Computed properties of LaRhNiSnAs (P4/nmm)

The starting structure is a calculated one from the Open Quantum Materials Database.

Method
r2SCAN: meta-GGA DFT (our DFT code), gave the structure
HSE06: hybrid DFT (our DFT code), at the r2SCAN geometry
PBEsol: plane-wave DFT (our DFT code), relaxed for itself
PET-OMat-S: machine-learned potential, relaxed for itself

Computing times, on virtual CPUs of a shared AMD EPYC server
Method | k-points | One run
r2SCAN (our DFT code) | 8×8×3 | 74 s on 1 CPU
r2SCAN (VASP) | 8×8×3 | not given
PBEsol (our DFT code) | 8×8×3 | 43 s on 1 CPU
r2SCAN+rVV10 (our DFT code) | 8×8×3 | 48 s on 1 CPU
OFR2 (VASP) | 8×8×3 | not given
HSE06 (our DFT code) | 8×8×3 | 77 s on 8 CPUs
HSEsol (our DFT code) | 8×8×3 | 71 s on 8 CPUs
PET-OMat-S | n/a | under 1 s on 1 CPU
PBEsol+DMFT (w2dynamics) | 8×8×4 | not given
One run is the wall time to compute the 10-atom cell from scratch, at fixed geometry with those k-points, plus any analysis of its bands, orbitals and charges, which differs between methods. DMFT's k-points and times are for primitive cells, which can have fewer atoms, and one run covers its bands and all the iterations of its loop.

The properties listed below are for a state with no moment on Ni. HSE06 tends to make a metal's bands too wide and its moments too large, so a GGA is often nearer to measurement. The density of states is a broadened average over interpolated bands, and can be 20% or more from the value at the Fermi level itself.

Properties
Property | Method and value
Formation energy (eV/atom) | r2SCAN gives −0.872, PBEsol gives −0.834, PET-OMat-S gives −0.794
Volume per atom (Å³) | r2SCAN gives 19.34, PBEsol gives 18.85, PET-OMat-S gives 19.64
Density of states at E_F (states/eV per atom) | r2SCAN gives 0.57, HSE06 gives 0.41, PBEsol gives 0.62
Highest phonon at Γ (cm⁻¹) | PBEsol gives 246, PET-OMat-S gives 226

It has no band gap in r2SCAN. It has none in HSE06 or HSEsol either. Dynamical mean-field theory (PBEsol+DMFT in w2dynamics; U = 8.5 eV and J = 0.93 eV on Ni d; U = 4.5 eV and J = 0.67 eV on Rh d; a static U of 2 eV on As p; no 4f states) describes the paramagnet at 600 K. Such results depend on U and J, and some true Mott insulators stay metals. The paramagnet is a Fermi liquid. It has a mass enhancement of 1.2 and no large unscreened d moment.

Stability
At 0 K, PBEsol finds it unstable, with imaginary vibration at the zone centre (down to 47i cm⁻¹).

Structure
The crystal is tetragonal (P4/nmm). Its primitive cell in fractional coordinates:
a, b, c = 4.323, 4.323, 10.348 Å; α, β, γ = 90°, 90°, 90°
Ni 0 0 0
Ni 0.5 0.5 0
As 0.5 0 0.8873
As 0 0.5 0.1127
Rh 0.5 0 0.6505
Rh 0 0.5 0.3495
Sn 0 0 0.5
Sn 0.5 0.5 0.5
La 0.5 0 0.2226
La 0 0.5 0.7774